Crystal record: Mg2PCl (P-6m2)

Mg2PCl was built from Zn2PCl (P3m1; itself made from ZnS by substitution) by replacing Zn by Cd, then replacing Cd by Mg.

VASP relaxed the cell in PBEsol, with PBE PAW potentials (Mg, P, Cl), a 450 eV cutoff, Gaussian smearing of 0.1 eV. That geometry also served for the hybrid HSE06 (VASP). A copy was also relaxed with the machine-learned potential PET-MAD-S 1.6 and r2SCAN (VASP).

Computing times, on virtual CPUs of a shared server
Method | k-points | One run
PBEsol (VASP) | 10×10×6 | 39 s on 1 CPU
r2SCAN (VASP) | 10×10×6 | 3.9 min on 1 CPU
HSE06 (VASP) | 6×6×3 | 4.1 min on 1 CPU
PET-MAD-S 1.6 | n/a | under 1 s on 1 CPU
One run is the wall time to compute the 4-atom cell from scratch, at fixed geometry with those k-points, plus any analysis of its bands, orbitals and charges, which differs between methods.

The cell's proportions changed by 38% as it relaxed. The formation energy's elemental references include orthorhombic P.

The crystal is hexagonal (P-6m2). Its primitive cell in extended XYZ format, in Å:
4
Lattice="4.4799 0 0 -2.24 3.8797 0 0 0 5.1628" pbc="T T T"
P 0 2.586 2.259
Cl 2.24 1.293 4.84
Mg 0 2.586 4.84
Mg 2.24 1.293 2.259

At 0 K, PBEsol finds no imaginary vibration at the zone centre, though PET-MAD-S 1.6 finds almost no stiffness against one strain.

Property | Method and value
Band gap (eV) | PBEsol gives 1.15, HSE06 gives 2.04, r2SCAN gives 1.68
Formation energy (eV/atom) | PBEsol gives −0.946, PET-MAD-S 1.6 gives −1.128, r2SCAN gives −1.115
Volume per atom (Å³) | PBEsol gives 22.43, PET-MAD-S 1.6 gives 22.84, r2SCAN gives 22.49
Bulk modulus (GPa) | PBEsol gives 51
Harmonic-mean electron mass (m_e) | PBEsol gives 0.285, r2SCAN gives 0.323
Shear modulus (GPa) | PBEsol gives 18
Highest TO phonon at Γ (cm⁻¹) | PBEsol gives 340, PET-MAD-S 1.6 gives 348, r2SCAN gives 345

In PBEsol the gap is direct; the valence edge is mainly P p; the conduction edge is mainly Mg s.